Crystal record: Ce2TiAlO6 (P4/mmm)

This crystal was modelled from La2TiAlO6 (P4/mmm; itself made from LaAlO3 by substitution) by replacing La by Gd, then replacing Gd by Ce.

Method
PBEsol: plane-wave DFT (VASP), gave the structure
SevenNet-l3i5: machine-learned potential, relaxed for itself

Computing times, on virtual CPUs of a shared server
Method | k-points | One run
PBEsol (VASP) | 6×6×9 | 3.2 min on 8 CPUs
SevenNet-l3i5 | n/a | 1.8 s on 1 CPU
One run is the wall time to compute the 10-atom cell from scratch, at fixed geometry with those k-points, plus any analysis of its bands, orbitals and charges, which differs between methods.

A machine-learned potential finds that this structure, once disturbed, distorts and gains at least 38 meV per atom. The density of states is a broadened average over interpolated bands, and can be 20% or more from the value at the Fermi level itself. PBEsol often misses the gap of magnetic compounds like this one. PBEsol: Without U the 4f levels lie too near the Fermi level. The spins were started parallel, and another order may lie lower.

Structure
The crystal is tetragonal, P4/mmm (No. 123), with a = 5.396 Å, c = 3.830 Å. Its sites are O 4j (0.256, 0.256, 0), 1b (0, 0, 1/2), 1d (1/2, 1/2, 1/2); Al 1c (1/2, 1/2, 0); Ti 1a (0, 0, 0); Ce 2e (0, 1/2, 1/2).

Properties
Property | PBEsol | SevenNet-l3i5
Formation energy (eV/atom) | −3.223 | −3.144
Spin moment per atom (μB) | 0.30 | n/a
Volume per atom (Å³) | 11.15 | 11.50
Bulk modulus (GPa) | n/a | 184
Density of states at E_F (states/eV per atom) | 1.34 | n/a

It has no band gap in PBEsol, and the states at the Fermi level are mainly Ce f.

Stability
At 0 K, SevenNet-l3i5 finds it unstable, with imaginary vibration at the zone centre (down to 131i cm⁻¹).